Computed properties of CoTi2Al (R3m)

This crystal was modelled from CoCu2Al (R3m; itself made from Al by substitution) by replacing Cu by Ti.

Method
VASP relaxed the cell in PBE, with PBE PAW potentials (Al, Ti_sv, Co), a 500 eV cutoff, Gaussian smearing of 0.1 eV. A copy was also relaxed with the machine-learned potential PET-OMat-S.

Computing times, on virtual CPUs of a shared server
Method | k-points | One run
PBE (VASP) | 16×16×16 | 3.4 min on 8 CPUs
PET-OMat-S | n/a | under 1 s on 1 CPU
One run is the wall time to compute the 4-atom cell from scratch, at fixed geometry with those k-points, plus any analysis of its bands, orbitals and charges, which differs between methods.

The plasma energy is the unscreened one, from the bands' slopes on the Fermi surface, which was sampled on a fine grid of its own, and not on the k-mesh. It is not the plasmon's energy, which is shifted by transitions between bands. Among metals that have been measured, Drude fits to optical data mostly come within 10% of such values for simple and noble metals. They are up to about 40% lower for transition metals and their compounds, and lower still for strongly correlated ones. The mean over directions is a root mean square. Bulk CoTi2Al was computed with parallel spins. At its relaxed geometry under PBE, one antiparallel start ends within 15 meV per magnetic atom, so the true order is left open.

Structure
Trigonal, R3m (No. 160, hexagonal axes), with a = 2.878 Å, c = 25.225 Å
Al 3a (0, 0, 0.0094)
Co 3a (0, 0, 0.7510)
Ti 3a (0, 0, 0.4913), 3a (0, 0, 0.2484)

Stability
At 0 K, PET-OMat-S finds almost no stiffness against one strain.

Properties
Method | Formation energy (eV/atom) | Spin moment per atom (μB) | Volume per atom (Å³) | Drude plasma energy (mean over directions), in eV
PBE | −0.116 | 0.06 | 15.08 | 2.89
PET-OMat-S | −0.113 | n/a | 15.04 | n/a

It has no band gap in PBE, and the states at the Fermi level are mainly Ti d and Co d.